Magnetic moments of Rb4MgMn3F12 (Im-3m)

The starting structure is that of K4MgCu3F12 (Im-3m), with Cu replaced by Mn, and K replaced by Rb.

VASP relaxed the atoms and the lattice in PBE+U, with PBE PAW potentials (F, Mg, Mn_pv, Rb_sv), a 520 eV cutoff, Gaussian smearing of 0.05 eV, U = 3.9 eV on Mn d and 4×4×4 k-points along the computed cell's own vectors. r2SCAN was run once at that geometry, with no U, from the same starting spins. The spins are collinear and spin–orbit coupling is left out, so no moment has an orbital part. An atom's moment is the part within a sphere round it, so the atoms' moments needn't add up to the cell's. In a test, such moments on V to Ni lay typically 0.2 to 0.4 μB from measured ordered moments. In a test, a search of spin orders like the one below ended with antiparallel spins for three in four known antiferromagnets, and with parallel ones for seven in eight ferromagnets.

Computing times, on virtual CPUs of a shared Intel Xeon server
Method | k-points | Work | Runs | Total CPU time
PBE+U (VASP) | 4×4×4 | 1 cell of 20 atoms, relaxed | 5 | 1.8 h
r2SCAN (VASP) | 4×4×4 | 1 cell of 20 atoms, fixed geometry | 1 | 88 min
A total includes any relaxation, mostly from another method's geometry, and further runs for band edges, spin states, other properties or references, whose cells and meshes can differ.

The PBE+U formation energy is against the pure elements, each relaxed by the same method but with no U on Mn. It includes the fitted corrections of Wang et al. (2021) that the Materials Project uses: −0.462 eV for each F and −1.668 eV for each Mn. In a test on known compounds, such values lay typically 0.05 eV per atom from measured enthalpies, and over 0.18 in one case of ten. It doesn't show whether the crystal is stable against other compounds.

The crystal is cubic (Im-3m). Its 20-atom cell in POSCAR format:
Rb4MgMn3F12
1.0
-4.2631 4.2631 4.2631
4.2631 -4.2631 4.2631
4.2631 4.2631 -4.2631
F Mg Mn Rb
12 1 3 4
Direct
0.25 0.5 0.75
0.2414 0.2414 0
0 0.7586 0.7586
0 0.2414 0.2414
0.2414 0 0.2414
0.7586 0.7586 0
0.7586 0 0.7586
0.75 0.5 0.25
0.5 0.75 0.25
0.5 0.25 0.75
0.75 0.25 0.5
0.25 0.75 0.5
0 0 0
0.5 0.5 0
0 0.5 0.5
0.5 0 0.5
0.5 0.5 0.5
0 0.5 0
0.5 0 0
0 0 0.5

Spin moments in μB, in the same order of atoms:
PBE+U: 0.04 0.02 0.02 0.02 −0.02 0.02 −0.02 0.04 0.00 0.00 0.00 0.00 0.00 4.67 4.67 −4.66 0.00 0.00 0.00 0.00
r2SCAN: 0.05 0.03 0.03 0.03 −0.02 0.03 −0.02 0.05 0.00 0.00 0.00 0.00 0.00 4.62 4.62 −4.60 0.00 0.00 0.00 0.00

Net spin moment of the 20-atom cell: PBE+U gives 5.00 μB, r2SCAN gives 5.00 μB
Formation energy: PBE+U gives −3.154 eV/atom
Volume: PBE+U gives 15.50 Å³ per atom

In PBE+U the state given has antiparallel spins that don't cancel, and a gap at the computed k-points. Its spins started with sizes of 5 μB on Mn. The crystal was first relaxed from a start with parallel spins, and one other pattern of signs was then tried at that geometry. That lay 9 meV per atom of Mn below the first state, so it was relaxed in its turn and is the one given. The first had parallel spins, with a net moment of 15.00 μB for this cell. So small a difference leaves the true order open. The relaxation kept the symmetry of the atoms and their starting spins. Any distortions of under 0.02 Å were then averaged out.